Ho2Mn15In2 (R-3m)

The starting structure is that of Pr2Co15Ga2 (R-3m), with Pr replaced by Ho, Co replaced by Mn, and Ga replaced by In.

Method
VASP relaxed the atoms and the lattice in PBE, with PBE PAW potentials (Mn_pv, In_d, Ho_3), a 520 eV cutoff, Gaussian smearing of 0.1 eV and 4×4×4 k-points along the computed cell's own vectors. The spins are collinear and spin–orbit coupling is left out, so no moment has an orbital part. An atom's moment is the part within a sphere round it, so the atoms' moments needn't add up to the cell's. In a test, such moments on V to Ni lay typically 0.2 to 0.4 μB from measured ordered moments.

Computing times, on virtual CPUs of a shared server
Method | k-points | Work | Runs | Total CPU time
PBE (VASP) | 4×4×4 | 1 cell of 19 atoms, relaxed | 4 | 3.2 h
A total includes any relaxation, mostly from another method's geometry, and further runs for band edges, spin states, other properties or references, whose cells and meshes can differ.

The 4f electrons of Ho are frozen in the core, as in Ho³⁺, so no computed moment includes theirs. By Hund's rules the free ion has 10 μB, from spin and orbit together, and a crystal's field can lower that. The PBE formation energy is against the pure elements, each relaxed by the same method, and has no fitted corrections. In a test on known compounds, such values lay typically 0.05 eV per atom from measured enthalpies, and over 0.18 in one case of ten.

Structure
The crystal is trigonal, R-3m (No. 166, hexagonal axes), with a = 8.874 Å, c = 11.877 Å. These and the sites are of the conventional cell, and the computed one has 19 atoms.

Element | Site | Position | Spin moment in PBE, without the 4f electrons of Ho (μB)
Mn | 9d | 0, 1/2, 1/2 | 0.80
Mn | 18f | 0, 0.2811, 0 | −1.30
Mn | 18h | 0.5012, 0.0023, 0.1357 | 2.56
In | 6c | 0, 0, 0.1150 | −0.03
Ho | 6c | 0, 0, 0.3617 | −0.19

Results
Property | Method and value
Net spin moment of the 19-atom cell, without the 4f electrons of Ho | PBE gives 9.69 μB
Formation energy | PBE gives 0.124 eV/atom
Volume | PBE gives 14.21 Å³ per atom

In PBE the state given has antiparallel spins that don't cancel, and no gap or one of under 0.1 eV. Its spins started with sizes of 4 μB on Mn. The crystal was relaxed from a start with parallel spins. No other order was tried, so the true one is left open. The relaxation kept the symmetry of the atoms and their starting spins. Any distortions of under 0.02 Å were then averaged out.

As the formation energy is positive, the crystal is unstable against its elements in this method.